Relaxed structures: Nb

Biaxial strain was applied to pure Nb in the (001) plane. Positive strain is tensile. The atoms and the rest of the lattice relaxed, so that the only stress is the imposed one.

Nb (Im-3m), -1.5% biaxial strain in the (001) plane, relaxed in PBEsol (our DFT code):
{"group": "I4/mmm", "cell": {"a": 3.225, "c": 3.33}, "sites": [["Nb", "2a", 0, 0, 0]]}

Nb (Im-3m), -1.5% biaxial strain in the (001) plane, relaxed in LDA (SIESTA):
{"group": "I4/mmm", "cell": {"a": 3.207, "c": 3.312}, "sites": [["Nb", "2a", 0, 0, 0]]}

Nb (Im-3m), -0.75% biaxial strain in the (001) plane, relaxed in PBEsol (our DFT code):
{"group": "I4/mmm", "cell": {"a": 3.25, "c": 3.303}, "sites": [["Nb", "2a", 0, 0, 0]]}

Nb (Im-3m), -0.75% biaxial strain in the (001) plane, relaxed in LDA (SIESTA):
{"group": "I4/mmm", "cell": {"a": 3.231, "c": 3.284}, "sites": [["Nb", "2a", 0, 0, 0]]}

Nb (Im-3m), +0.75% biaxial strain in the (001) plane, relaxed in PBEsol (our DFT code):
{"group": "I4/mmm", "cell": {"a": 3.299, "c": 3.247}, "sites": [["Nb", "2a", 0, 0, 0]]}

Nb (Im-3m), +0.75% biaxial strain in the (001) plane, relaxed in LDA (SIESTA):
{"group": "I4/mmm", "cell": {"a": 3.28, "c": 3.226}, "sites": [["Nb", "2a", 0, 0, 0]]}

Nb (Im-3m), +1.5% biaxial strain in the (001) plane, relaxed in PBEsol (our DFT code):
{"group": "I4/mmm", "cell": {"a": 3.323, "c": 3.22}, "sites": [["Nb", "2a", 0, 0, 0]]}

Nb (Im-3m), +1.5% biaxial strain in the (001) plane, relaxed in LAK (VASP):
{"group": "I4/mmm", "cell": {"a": 3.432, "c": 3.324}, "sites": [["Nb", "2a", 0, 0, 0]]}

Nb (Im-3m), +1.5% biaxial strain in the (001) plane, relaxed in LDA (SIESTA):
{"group": "I4/mmm", "cell": {"a": 3.304, "c": 3.199}, "sites": [["Nb", "2a", 0, 0, 0]]}

Nb (Im-3m), +1.5% biaxial strain in the (001) plane, other dimensions held, relaxed in PBEsol (our DFT code):
{"group": "I4/mmm", "cell": {"a": 3.323, "c": 3.274}, "sites": [["Nb", "2a", 0, 0, 0]]}

Nb (Im-3m), +1.5% biaxial strain in the (001) plane, other dimensions held, relaxed in LDA (SIESTA):
{"group": "I4/mmm", "cell": {"a": 3.304, "c": 3.255}, "sites": [["Nb", "2a", 0, 0, 0]]}
